Trigonal NbTaCr2C4 from first principles

This crystal was built from ZrTaCr2C4 (R-3m; itself made from TaC by substitution) by replacing Zr by Nb.

PBEsol: plane-wave DFT (VASP), gave the structure
PET-OMat-S: machine-learned potential, relaxed for itself
HLE17: meta-GGA DFT (VASP), at the PBEsol geometry
r2SCAN: meta-GGA DFT (VASP), relaxed for itself

Computing times, on virtual CPUs of a shared Intel Xeon server
Method | k-points | One run
PBEsol (VASP) | 14×14×14 | not given
HLE17 (VASP) | 14×14×14 | not given
r2SCAN (VASP) | 14×14×14 | not given
PET-OMat-S | n/a | under 1 s on 1 CPU
PBEsol+DMFT (w2dynamics) | 12×12×12 | 22 min on 8 CPUs
One run is the wall time to compute the 8-atom cell from scratch, at fixed geometry with those k-points, plus any analysis of its bands, orbitals and charges, which differs between methods. DMFT's k-points and times are for primitive cells, which can have fewer atoms, and one run covers its bands and all the iterations of its loop.

The formation energy's elemental references include diamond-cubic C. HLE17 is the meta-GGA TPSS with its exchange raised by a quarter and its correlation halved, for band gaps. The density of states is a broadened average over interpolated bands, and can be 20% or more from the value at the Fermi level itself. The spins were started parallel, and another order may lie lower.

Property | Method and value
Formation energy (eV/atom) | PBEsol gives −0.234, PET-OMat-S gives −0.168
Spin moment per atom (μB) | PBEsol gives 0.39, HLE17 gives 0.61, r2SCAN gives 0.58
Volume per atom (Å³) | PBEsol gives 9.75, PET-OMat-S gives 10.10
Bulk modulus (GPa) | PET-OMat-S gives 232
Density of states at E_F (states/eV per atom) | PBEsol gives 0.59, HLE17 gives 0.33, r2SCAN gives 0.37

It has no band gap in PBEsol, and the states at the Fermi level are mainly Cr d. Dynamical mean-field theory (PBEsol+DMFT in w2dynamics; U = 4.5 eV and J = 0.7 eV on Cr d; U = 3 eV and J = 0.48 eV on Nb d) describes the paramagnet at 600 K. Such results depend on U and J. The paramagnet is a metal whose quasiparticles are damped, so its mass enhancement is rough. It has a mass enhancement of 2.4 and unscreened d moments of up to 1.1 μB.

At 0 K, PET-OMat-S finds no imaginary vibration in a supercell of 32 atoms.

The crystal is trigonal (R-3m). Its primitive cell in extended XYZ format, in Å:
8
Lattice="-3.0726 0 0 1.5363 -2.661 0 1.5363 0.887 9.5426" pbc="T T T"
C 1.536 -0.887 8.249
C -1.536 -0.887 1.294
C 0 0 3.491
C 0 -1.774 6.052
Cr 0 0 7.165
Cr 0 -1.774 2.378
Nb 0 0 0
Ta 1.536 -0.887 4.771